Cubic HfTiMoZn from first principles

This crystal was built from HfTiMoCu (F-43m) by replacing Cu by Zn.

Method
Structure relaxed by r2SCAN in our DFT code. Relaxed separately: the hybrid HSE06 (our DFT code).

Computing times, on virtual CPUs of a shared Intel Xeon server
Method | k-points | One run
r2SCAN (our DFT code) | 10×10×10 | 54 s on 1 CPU
r2SCAN+rVV10 (our DFT code) | 10×10×10 | 35 s on 1 CPU
MS1 (VASP) | 10×10×10 | not given
HSE06 (our DFT code) | 8×8×8 | 76 s on 4 CPUs
One run is the wall time to compute the 4-atom cell from scratch, at fixed geometry with those k-points, plus any analysis of its bands, orbitals and charges, which differs between methods.

The plasma energy is the unscreened one, from the bands' slopes on the Fermi surface, which was sampled on a fine grid of its own, and not on the k-mesh. It is not the plasmon's energy, which is shifted by transitions between bands. Among metals that have been measured, Drude fits to optical data mostly come within 10% of such values for simple and noble metals. They are up to about 40% lower for transition metals and their compounds, and lower still for strongly correlated ones. Spin-orbit coupling can matter with Hf: in tests on metals with 5d elements, it lowered the plasma energy by 5% typically and 17% at most. The resistivity is only the part that phonons cause in a perfect, ordered crystal, by the Boltzmann equation with harmonic phonons and no thermal expansion. In tests, half of 74 compounds measured 1.1 to 2 times r2SCAN's value, or 1.2 to 2.1 times PBEsol's, in part from their defects. A quarter measured more, carbides often several times as much, and a few about a third less than was computed. Spin-orbit coupling is left out, and can matter with Hf: in tests with Ta, W, Re, Ir and Pt, leaving it out put the resistivity 4 to 36% low. With a mean free path under about 3 nm a real metal's resistivity begins to saturate. That is left out, and may be why PBEsol puts titanium's and vanadium's about 25% high. Vanadium's is 60% high in r2SCAN, which makes its coupling too strong. HSE06 tends to make a metal's bands too wide and its moments too large, so a GGA is often nearer to measurement.

Structure
The crystal is cubic, F-43m (No. 216), with a = 6.456 Å. Its sites are Ti 4b (0, 0, 1/2); Zn 4d (1/4, 1/4, 3/4); Mo 4c (1/4, 1/4, 1/4); Hf 4a (0, 0, 0).

Stability
At 0 K, r2SCAN finds no imaginary vibration in a supercell of 256 atoms.

Properties
Method | Formation energy (eV/atom) | Volume per atom (Å³) | Resistivity from phonons at 300 K (mean over directions), in μΩ cm | Drude plasma energy (mean over directions), in eV
r2SCAN | −0.131 | 16.82 | 42.6 | 4.33
HSE06 | −0.087 | 16.89 | n/a | n/a

It has no band gap in r2SCAN. It has none in HSE06 either.